HfSc2Fe (P4/mmm)

This crystal was modelled from HfTi2Fe (P4/mmm; itself made from CoFe by substitution) by replacing Ti by Sc.

Structure relaxed by LDA in the program VASP. Also run on that structure: r2SCAN (VASP). Relaxed separately: the machine-learned potential PET-OMat-S.

Computing times, on virtual CPUs of a shared server
Method | k-points | One run
LDA (VASP) | 13×13×6 | 65 s on 1 CPU
r2SCAN (VASP) | 13×13×6 | 3.2 min on 1 CPU
PET-OMat-S | n/a | under 1 s on 1 CPU
One run is the wall time to compute the 4-atom cell from scratch, at fixed geometry with those k-points, plus any analysis of its bands, orbitals and charges, which differs between methods.

The density of states is a broadened average over interpolated bands, and can be 20% or more from the value at the Fermi level itself. The properties listed below are for a state with no moment on Fe. The Fermi velocity is from interpolated bands, which at times puts it 10 to 20% too low.

Property | LDA | PET-OMat-S | r2SCAN
Formation energy (eV/atom) | −0.069 | 0.007 | n/a
Volume per atom (Å³) | 17.63 | 19.18 | n/a
Bulk modulus (GPa) | n/a | 82 | n/a
Density of states at E_F (states/eV per atom) | 1.02 | n/a | 0.91
Mean Fermi velocity (10⁵ m/s) | 2.6 | n/a | 2.9

It has no band gap in LDA, and the states at the Fermi level are mainly Hf d, Fe d and Sc d.

At 0 K, PET-OMat-S finds no imaginary vibration in a supercell of 64 atoms.

data_HfSc2Fe
_symmetry_space_group_name_H-M 'P4/mmm'
_symmetry_Int_Tables_number 123
_cell_length_a 3.06
_cell_length_b 3.06
_cell_length_c 7.533
_cell_angle_alpha 90
_cell_angle_beta 90
_cell_angle_gamma 90
loop_
_atom_site_label
_atom_site_fract_x
_atom_site_fract_y
_atom_site_fract_z
Sc1 0.5 0.5 0.1937
Fe1 0 0 0
Hf1 0 0 0.5